Relaxed structures: SrFe2P4O14

In SrFe2P4O14, one Fe atom in 4 (site 2 of 2) was replaced by Ti, Mn or Ge. All runs used one cell of 42 atoms, in which the atoms and the lattice relaxed.

Ti substituting for Fe (site 2 of 2) in SrFe2P4O14 (P-1), 1 in 4, spin-polarized, not the ground state, relaxed in PBE:
{"group": "P-1", "cell": {"a": 7.451, "b": 9.214, "c": 9.701, "alpha": 109.26, "beta": 111.88, "gamma": 101.32}, "sites": [["Fe", "1c", 0, 0.5, 0], ["Fe", "2i", 0.2567, 0.0045, 0.7517], ["O", "2i", 0.0245, 0.3399, 0.5912], ["O", "2i", 0.061, 0.0924, 0.4013], ["O", "2i", 0.1242, 0.6372, 0.9154], ["O", "2i", 0.1552, 0.7182, 0.2431], ["O", "2i", 0.1846, 0.1195, 0.9636], ["O", "2i", 0.2359, 0.8017, 0.7804], ["O", "2i", 0.2393, 0.4302, 0.0643], ["O", "2i", 0.2685, 0.2054, 0.7156], ["O", "2i", 0.2824, 0.5852, 0.4359], ["O", "2i", 0.3343, 0.8918, 0.5546], ["O", "2i", 0.3498, 0.3677, 0.5668], ["O", "2i", 0.3574, 0.3054, 0.2684], ["O", "2i", 0.4355, 0.9001, 0.092], ["O", "2i", 0.4556, 0.649, 0.8957], ["P", "2i", 0.18, 0.2458, 0.5709], ["P", "2i", 0.1967, 0.7181, 0.4104], ["P", "2i", 0.3063, 0.7498, 0.9193], ["P", "2i", 0.3192, 0.3001, 0.0965], ["Sr", "2i", 0.2377, 0.997, 0.2339], ["Ti", "1h", 0.5, 0.5, 0.5]]}

Mn substituting for Fe (site 2 of 2) in SrFe2P4O14 (P-1), 1 in 4, spin-polarized, not the ground state, relaxed in PBE:
{"group": "P-1", "cell": {"a": 7.38, "b": 9.134, "c": 9.732, "alpha": 117.49, "beta": 101.45, "gamma": 100.56}, "sites": [["Fe", "1c", 0, 0.5, 0], ["Fe", "2i", 0.4989, 0.2508, 0.2513], ["Mn", "1b", 0, 0, 0.5], ["O", "2i", 0.0959, 0.0323, 0.7616], ["O", "2i", 0.0965, 0.5432, 0.2503], ["O", "2i", 0.1756, 0.3653, 0.9403], ["O", "2i", 0.1795, 0.8751, 0.4426], ["O", "2i", 0.1961, 0.2136, 0.5735], ["O", "2i", 0.1977, 0.7155, 0.0631], ["O", "2i", 0.2363, 0.6743, 0.5552], ["O", "2i", 0.2415, 0.182, 0.0685], ["O", "2i", 0.344, 0.3117, 0.4064], ["O", "2i", 0.3501, 0.8209, 0.9058], ["O", "2i", 0.4344, 0.5123, 0.7133], ["O", "2i", 0.4385, 0.0161, 0.2168], ["O", "2i", 0.4441, 0.2468, 0.9033], ["O", "2i", 0.4462, 0.7525, 0.4007], ["P", "2i", 0.226, 0.2031, 0.9164], ["P", "2i", 0.2268, 0.7091, 0.4121], ["P", "2i", 0.379, 0.3244, 0.5747], ["P", "2i", 0.3825, 0.8308, 0.0731], ["Sr", "2i", 0.0006, 0.256, 0.2495]]}

Ge substituting for Fe (site 2 of 2) in SrFe2P4O14 (P-1), 1 in 4, spin-polarized, not the ground state, relaxed in PBE:
{"group": "P-1", "cell": {"a": 7.428, "b": 9.168, "c": 9.592, "alpha": 107.79, "beta": 111.39, "gamma": 101.73}, "sites": [["Fe", "1c", 0, 0.5, 0], ["Fe", "2i", 0.2597, 0.9944, 0.7309], ["Ge", "1h", 0.5, 0.5, 0.5], ["O", "2i", 0.0292, 0.3513, 0.5869], ["O", "2i", 0.0627, 0.1067, 0.3971], ["O", "2i", 0.1302, 0.6387, 0.9178], ["O", "2i", 0.1447, 0.708, 0.239], ["O", "2i", 0.1817, 0.1254, 0.9937], ["O", "2i", 0.2408, 0.4343, 0.0744], ["O", "2i", 0.2449, 0.1972, 0.7078], ["O", "2i", 0.2518, 0.8118, 0.791], ["O", "2i", 0.2698, 0.568, 0.4333], ["O", "2i", 0.3261, 0.8786, 0.5442], ["O", "2i", 0.3709, 0.3145, 0.2887], ["O", "2i", 0.3726, 0.3712, 0.5827], ["O", "2i", 0.4395, 0.8947, 0.1009], ["O", "2i", 0.464, 0.6522, 0.8994], ["P", "2i", 0.1811, 0.2521, 0.5682], ["P", "2i", 0.19, 0.7039, 0.4069], ["P", "2i", 0.3171, 0.7531, 0.9271], ["P", "2i", 0.3204, 0.3049, 0.1104], ["Sr", "2i", 0.2111, 0.9866, 0.2163]]}
